Computed properties of NbSiC2 (Ima2)

NbSiC2 was modelled from NbSiC2 (R3m; itself made from SiC by substitution) by rearranging the Si and Nb atoms into a pattern of space group Cm.

Structure relaxed by PBE in the program VASP. Also run on that structure: SCAN (GPAW). Relaxed separately: the machine-learned potential PET-OMat-S.

Computing times, on virtual CPUs of a shared server
Method | k-points | One run
PBE (VASP) | 6×6×6 | not given
SCAN (GPAW) | 6×6×6 | 14 min on 8 CPUs
PET-OMat-S | n/a | under 1 s on 1 CPU
One run is the wall time to compute the 16-atom cell from scratch, at fixed geometry with those k-points, plus any analysis of its bands, orbitals and charges, which differs between methods.

The density of states is a broadened average over interpolated bands, and can be 20% or more from the value at the Fermi level itself. The formation energy's elemental references include diamond-cubic C.

The crystal is orthorhombic, Ima2 (No. 46), with a = 6.503 Å, b = 6.684 Å, c = 9.141 Å. Its sites are C 8c (0.015, 0.230, 0.499), 4b (1/4, 0.010, 0.262), 4b (1/4, 0.484, 0.243); Si 4a (0, 0, 0.623), 4b (1/4, 0.251, 0.376); Nb 4b (1/4, 0.742, 0.378), 4a (0, 0, 0.119).

Property | PBE | PET-OMat-S | SCAN
Formation energy (eV/atom) | 0.139 | 0.184 | n/a
Volume per atom (Å³) | 12.42 | 12.51 | n/a
Bulk modulus (GPa) | n/a | 183 | n/a
Density of states within 0.4 eV of E_F (states/eV per atom) | 0.43 | n/a | 0.37

It has no band gap in PBE, and the states at the Fermi level are mainly Nb d.

At 0 K, PET-OMat-S finds no imaginary vibration at the zone centre. In PBE another ordering, of space group R3m, lies 48 meV/atom lower.